Relaxed structures: CoAgNi

A uniaxial stress strained CoAgNi along [0001]. Positive strain is tensile. The atoms and the rest of the lattice relaxed, so that the only stress is the imposed one.

CoAgNi (P3m1), spin-polarized, relaxed in rev-vdW-DF2 (VASP) (doubtful):
{"group": "P3m1", "cell": {"a": 2.647, "c": 6.42}, "sites": [["Ag", "1c", "2/3", "1/3", 0.3346], ["Co", "1a", 0, 0, 0.977], ["Ni", "1b", "1/3", "2/3", 0.6884]]}

CoAgNi (P3m1), spin-polarized, relaxed in vdW-DF (SIESTA) (doubtful):
{"group": "P3m1", "cell": {"a": 2.725, "c": 13.258}, "sites": [["Ag", "1b", "1/3", "2/3", 0.3325], ["Ag", "1b", "1/3", "2/3", 0.8325], ["Co", "1a", 0, 0, 0.0124], ["Co", "1a", 0, 0, 0.5121], ["Ni", "1c", "2/3", "1/3", 0.1554], ["Ni", "1c", "2/3", "1/3", 0.6551]]}

CoAgNi (P3m1), -0.75% uniaxial strain along [0001], spin-polarized, relaxed in PBEsol (Quantum ESPRESSO) (doubtful):
{"group": "P3m1", "cell": {"a": 2.63, "c": 6.329}, "sites": [["Ag", "1b", "1/3", "2/3", 0.6652], ["Co", "1a", 0, 0, 0.0225], ["Ni", "1c", "2/3", "1/3", 0.3123]]}

CoAgNi (P3m1), -0.75% uniaxial strain along [0001], spin-polarized, relaxed in rev-vdW-DF2 (VASP) (doubtful):
{"group": "P3m1", "cell": {"a": 2.652, "c": 6.372}, "sites": [["Ag", "1c", "2/3", "1/3", 0.3346], ["Co", "1a", 0, 0, 0.9773], ["Ni", "1b", "1/3", "2/3", 0.6882]]}

CoAgNi (P3m1), -0.75% uniaxial strain along [0001], spin-polarized, relaxed in vdW-DF (SIESTA) (doubtful):
{"group": "P3m1", "cell": {"a": 2.729, "c": 6.579}, "sites": [["Ag", "1c", "2/3", "1/3", 0.3348], ["Co", "1a", 0, 0, 0.9759], ["Ni", "1b", "1/3", "2/3", 0.6893]]}

CoAgNi (P3m1), -1.5% uniaxial strain along [0001], spin-polarized, relaxed in PBEsol (Quantum ESPRESSO) (doubtful):
{"group": "P3m1", "cell": {"a": 2.635, "c": 12.562}, "sites": [["Ag", "1b", "1/3", "2/3", 0.3326], ["Ag", "1b", "1/3", "2/3", 0.8326], ["Co", "1a", 0, 0, 0.0111], ["Co", "1a", 0, 0, 0.5112], ["Ni", "1c", "2/3", "1/3", 0.1562], ["Ni", "1c", "2/3", "1/3", 0.6563]]}

CoAgNi (P3m1), -1.5% uniaxial strain along [0001], spin-polarized, relaxed in rev-vdW-DF2 (VASP) (doubtful):
{"group": "P3m1", "cell": {"a": 2.657, "c": 6.324}, "sites": [["Ag", "1c", "2/3", "1/3", 0.3346], ["Co", "1a", 0, 0, 0.9775], ["Ni", "1b", "1/3", "2/3", 0.6879]]}

CoAgNi (P3m1), -1.5% uniaxial strain along [0001], spin-polarized, relaxed in vdW-DF (SIESTA) (doubtful):
{"group": "P3m1", "cell": {"a": 2.734, "c": 6.53}, "sites": [["Ag", "1b", "1/3", "2/3", 0.6654], ["Co", "1a", 0, 0, 0.024], ["Ni", "1c", "2/3", "1/3", 0.3106]]}

CoAgNi (P3m1), -2.25% uniaxial strain along [0001], spin-polarized, relaxed in PBEsol (Quantum ESPRESSO) (doubtful):
{"group": "P3m1", "cell": {"a": 2.64, "c": 12.466}, "sites": [["Ag", "1b", "1/3", "2/3", 0.3326], ["Ag", "1b", "1/3", "2/3", 0.8326], ["Co", "1a", 0, 0, 0.011], ["Co", "1a", 0, 0, 0.5111], ["Ni", "1c", "2/3", "1/3", 0.1563], ["Ni", "1c", "2/3", "1/3", 0.6564]]}

CoAgNi (P3m1), -2.25% uniaxial strain along [0001], spin-polarized, relaxed in rev-vdW-DF2 (VASP) (doubtful):
{"group": "P3m1", "cell": {"a": 2.662, "c": 6.276}, "sites": [["Ag", "1b", "1/3", "2/3", 0.6654], ["Co", "1a", 0, 0, 0.0223], ["Ni", "1c", "2/3", "1/3", 0.3123]]}

CoAgNi (P3m1), -2.25% uniaxial strain along [0001], spin-polarized, relaxed in vdW-DF (SIESTA) (doubtful):
{"group": "P3m1", "cell": {"a": 2.74, "c": 6.48}, "sites": [["Ag", "1b", "1/3", "2/3", 0.6654], ["Co", "1a", 0, 0, 0.0242], ["Ni", "1c", "2/3", "1/3", 0.3105]]}

CoAgNi (P3m1), -2.25% uniaxial strain along [0001], other dimensions held, spin-polarized, relaxed in PBEsol (Quantum ESPRESSO) (doubtful):
{"group": "P3m1", "cell": {"a": 2.625, "c": 12.466}, "sites": [["Ag", "1b", "1/3", "2/3", 0.3327], ["Ag", "1b", "1/3", "2/3", 0.8326], ["Co", "1a", 0, 0, 0.0109], ["Co", "1a", 0, 0, 0.5109], ["Ni", "1c", "2/3", "1/3", 0.1565], ["Ni", "1c", "2/3", "1/3", 0.6565]]}

CoAgNi (P3m1), -2.25% uniaxial strain along [0001], other dimensions held, spin-polarized, relaxed in rev-vdW-DF2 (VASP) (doubtful):
{"group": "P3m1", "cell": {"a": 2.647, "c": 6.276}, "sites": [["Ag", "1c", "2/3", "1/3", 0.3346], ["Co", "1a", 0, 0, 0.978], ["Ni", "1b", "1/3", "2/3", 0.6874]]}

CoAgNi (P3m1), -2.25% uniaxial strain along [0001], other dimensions held, spin-polarized, relaxed in vdW-DF (SIESTA) (doubtful):
{"group": "P3m1", "cell": {"a": 2.725, "c": 12.96}, "sites": [["Ag", "1b", "1/3", "2/3", 0.3326], ["Ag", "1b", "1/3", "2/3", 0.8326], ["Co", "1a", 0, 0, 0.012], ["Co", "1a", 0, 0, 0.512], ["Ni", "1c", "2/3", "1/3", 0.1554], ["Ni", "1c", "2/3", "1/3", 0.6554]]}
